Crystal record: Sc4Zr3TiIn4 (C2/m)

This crystal was built from ScZrIn (P63/mmc) by replacing 25% of the Zr by Ti in an ordered pattern.

The DFT code relaxed the cell in r2SCAN, with the DFT code's soft PAW datasets, plane waves to 500 eV, Gaussian smearing of 0.1 eV. A copy was also relaxed with the hybrid HISS and PBEsol.

Computing times, on virtual CPUs of a shared AMD EPYC server
Method | k-points | One run
r2SCAN | 7×7×7 | 2.5 min on 4 CPUs
PBEsol | 7×7×7 | 2.4 min on 2 CPUs
HISS | 7×7×7 | 3 min on 16 CPUs
PBEsol+DMFT (w2dynamics) | 8×8×8 | not given
One run is the wall time to compute the 12-atom cell from scratch, at fixed geometry with those k-points, plus any analysis of its bands, orbitals and charges, which differs between methods. DMFT's k-points and times are for primitive cells, which can have fewer atoms, and one run covers its bands and all the iterations of its loop.

r2SCAN tends to overstate a metal's moments. HISS tends to make a metal's bands too wide and its moments too large, so a GGA is often nearer to measurement. HISS is a doubly range-separated hybrid on PBE, with exact exchange only at middle range. Bulk Sc4Zr3TiIn4 was computed with parallel spins. At its relaxed geometry under PBEsol, the lower of two antiparallel starts ends within 15 meV per magnetic atom, so the true order is left open. That test may not hold for r2SCAN, which finds much larger moments.

The crystal is monoclinic (C2/m). Its primitive cell in POSCAR format:
Sc4Zr3TiIn4
1.0
5.0117 0 0
2.5059 4.3448 6.1565
-2.5059 -4.3462 6.1576
Sc Ti Zr In
4 1 3 4
Direct
0.6688 0.4482 0.7858
0.6646 0.9492 0.2784
0.3312 0.5518 0.2142
0.3354 0.0508 0.7216
0 0 0
0 0.5 0.5
0.0017 0.2468 0.2501
0.9983 0.7532 0.7499
0.6669 0.7025 0.0363
0.6664 0.2032 0.5359
0.3331 0.2975 0.9637
0.3336 0.7968 0.4641

At 0 K, r2SCAN finds no imaginary vibration at the zone centre. Its r2SCAN energy of mixing from ScZrIn and ScTiIn in the P63/mmc structure is −14 meV/atom.

Method | Formation energy (eV/atom) | Spin moment per atom (μB) | Volume per atom (Å³) | Bulk modulus (GPa)
r2SCAN | −0.410 | 0.58 | 22.35 | n/a
HISS | n/a | 0.64 | 22.30 | n/a
PBEsol | −0.327 | 0.17 | 21.39 | 88

It has no band gap in r2SCAN, and the states at the Fermi level are mainly Zr d and Sc d. It has none in HISS either. Dynamical mean-field theory (PBEsol+DMFT in w2dynamics; U = 3.7 eV and J = 0.57 eV on Ti d) describes the paramagnet at 600 K. Such results depend on U and J. The paramagnet is a metal whose quasiparticles are damped, so its mass enhancement is rough. It has a mass enhancement of 1.5 and unscreened d moments of up to 1.3 μB.